Relaxed structures: AlCl3

Sheets with different numbers of (001) layers were taken from layered AlCl3, stacked as in the bulk. Each sheet stands free in vacuum, and its atoms and in-plane lattice relaxed.

A sheet of AlCl3 (C2/m), 5 layers, relaxed in PBE+D3(BJ) (VASP):
40
Lattice="5.9345 -0.0002 0 -2.9644 5.1411 0 0 0 39.1544" pbc="T T F"
Cl 0.421 0.729 6.5
Cl 3.604 2.569 6.501
Cl 0.425 4.406 6.501
Al 4.45 0.854 7.836
Al -1.483 4.282 7.836
Cl 2.542 0.735 9.164
Cl -0.633 2.569 9.164
Cl 2.547 4.408 9.175
Cl 4.358 0.934 12.387
Cl 1.387 2.401 12.376
Cl -1.368 4.242 12.387
Al 2.448 0.815 13.715
Al -0.517 2.528 13.715
Cl 3.508 2.409 15.043
Cl 0.335 4.242 15.043
Cl 0.544 0.942 15.054
Cl 2.559 0.768 18.25
Cl -0.613 2.601 18.25
Cl 2.35 4.067 18.238
Al 3.411 2.482 19.577
Al 0.446 4.195 19.577
Cl 4.262 0.768 20.905
Cl 1.507 2.609 20.916
Cl -1.464 4.076 20.905
Cl 0.343 0.593 24.101
Cl 3.522 2.434 24.112
Cl 0.349 4.267 24.112
Al 4.374 0.72 25.439
Al -1.561 4.149 25.439
Cl 2.463 0.601 26.767
Cl -0.71 2.434 26.767
Cl 2.47 4.275 26.778
Cl 4.279 0.8 29.99
Cl 1.31 2.268 29.98
Cl -1.444 4.107 29.99
Al 2.371 0.681 31.319
Al -0.595 2.394 31.319
Cl 0.466 0.806 32.655
Cl 3.432 2.27 32.654
Cl 0.253 4.107 32.654
